Trigonal MgPb5ZnTe7 from first principles

This crystal was built from MgCd5ZnTe7 (R3m; itself made from CdTe by substitution) by replacing Cd by Pb.

We optimised the atoms and lattice with plane-wave r2SCAN in our DFT code, keeping the symmetry. We then ran the hybrid HSE06 (VASP) on the result. For comparison we relaxed it with PBEsol (our DFT code).

Computing times, on virtual CPUs of a shared AMD EPYC server
Method | k-points | One run
r2SCAN (our DFT code) | 6×6×6 | 2.3 min on 2 CPUs
PBEsol (our DFT code) | 6×6×6 | 83 s on 2 CPUs
r2SCAN+rVV10 (our DFT code) | 6×6×6 | 89 s on 2 CPUs
mTASK (VASP) | 6×6×6 | not given
HSE06 (VASP) | 3×3×3 | not given
HSEsol (VASP) | 3×3×3 | not given
One run is the wall time to compute the 14-atom cell from scratch, at fixed geometry with those k-points, plus any analysis of its bands, orbitals and charges, which differs between methods.

The cell's proportions changed by 27% as it relaxed. A machine-learned potential finds that this structure, once disturbed, distorts and gains at least 93 meV per atom. Spin-orbit coupling is left out of the properties listed below, though the crystal holds Pb and Te.

Trigonal, R3m (No. 160, hexagonal axes), with a = 4.483 Å, c = 99.758 Å
Mg 3a (0, 0, 0.8565)
Zn 3a (0, 0, 0.7159)
Pb 3a (0, 0, 0.0060), 3a (0, 0, 0.4266), 3a (0, 0, 0.1453), 3a (0, 0, 0.5687), 3a (0, 0, 0.2875)
Te 3a (0, 0, 0.0424), 3a (0, 0, 0.7439), 3a (0, 0, 0.4623), 3a (0, 0, 0.1814), 3a (0, 0, 0.8860), 3a (0, 0, 0.6045), 3a (0, 0, 0.3230)

Mg has 4 Te at 2.72 to 2.94 Å; Zn has 4 Te at 2.68 to 2.78 Å.

At 0 K, r2SCAN finds a vibration that is very soft or unstable.

Property | r2SCAN | HSE06 | PBEsol
Band gap (eV) | 0.74 | 1.01 | 0.46
Formation energy (eV/atom) | −0.427 | n/a | −0.245
Volume per atom (Å³) | 41.34 | n/a | 39.75
Harmonic-mean electron mass (m_e) | 0.610 | n/a | 0.562
Harmonic-mean hole mass (m_e) | 0.57 | n/a | 0.49
Highest TO phonon at Γ (cm⁻¹) | 271 | n/a | 264

In r2SCAN the gap is indirect; the valence edge is mainly Te p; the conduction edge is mainly Pb p. mTASK in the program VASP disagrees on the band gap, giving 1.54 eV.